InAlBAs3 (Pmn21)

InAlBAs3 was built from InAlBP3 (Pmn21; itself made from AlP by substitution) by replacing P by As.

r2SCAN: meta-GGA DFT (our DFT code), gave the structure
HSE06: hybrid DFT (our DFT code), at the r2SCAN geometry

Computing times, on virtual CPUs of a shared AMD EPYC server
Method | k-points | One run
r2SCAN (our DFT code) | 7×2×5 | 1.9 min on 1 CPU
r2SCAN+D3(BJ)-ATM (our DFT code) | 7×2×5 | 53 s on 1 CPU
B1WC (VASP) | 4×1×3 | not given
HSE06 (our DFT code) | 5×2×4 | 1.8 min on 2 CPUs
One run is the wall time to compute the 12-atom cell from scratch, at fixed geometry with those k-points, plus any analysis of its bands, orbitals and charges, which differs between methods. Semilocal runs correct the energies, forces and stresses of HSE06 (our DFT code) for a coarse k-mesh, and a single run's time leaves them out.

For the thermal conductivity, force constants were fitted to randomly displaced supercells, with k-meshes of their own, for the phonons' Boltzmann equation with three-phonon, four-phonon and isotope scattering. The crystal is perfect, ordered and at its 0 K volume, and conduction and scattering by electrons are left out. With r2SCAN or PBEsol, half of about 90 measured crystals came within a fifth and nine in ten within a factor of 2, not counting the softest and most anharmonic, for which no value is given. A random alloy can conduct several times less than an ordered one, and tens of times less if its masses differ widely. A learned potential lacks long-range dipole forces, and is typically 10 to 25% from DFT. The HSE06 k-mesh is coarse, which can put its gap about 0.05 eV off.

data_InAlBAs3
_symmetry_space_group_name_H-M 'Pmn21'
_symmetry_Int_Tables_number 31
_cell_length_a 3.877
_cell_length_b 11.874
_cell_length_c 5.5
_cell_angle_alpha 90
_cell_angle_beta 90
_cell_angle_gamma 90
loop_
_atom_site_label
_atom_site_fract_x
_atom_site_fract_y
_atom_site_fract_z
B1 0 0.5667 0.0246
Al1 0 0.9069 0.9871
As1 0 0.4433 0.3048
As2 0 0.0771 0.234
As3 0 0.7237 0.1942
In1 0 0.2698 0.0053

Property | Method and value
Band gap (eV) | r2SCAN gives 0.68, HSE06 gives 1.03
Formation energy (eV/atom) | r2SCAN gives −0.195
Volume per atom (Å³) | r2SCAN gives 21.10
Mean lattice thermal conductivity at 300 K (W/(m K)) | r2SCAN gives 16.2

In r2SCAN the gap is direct; the valence edge is mainly As p. PBEsol in our DFT code disagrees on the band gap, giving 0.25 eV. optPBE-vdW typically makes a semiconductor's gap 1.0 eV too narrow. OptPBE-vdW in the program VASP disagrees on the band gap, giving 0.36 eV.

At 0 K, r2SCAN finds no imaginary vibration at the zone centre.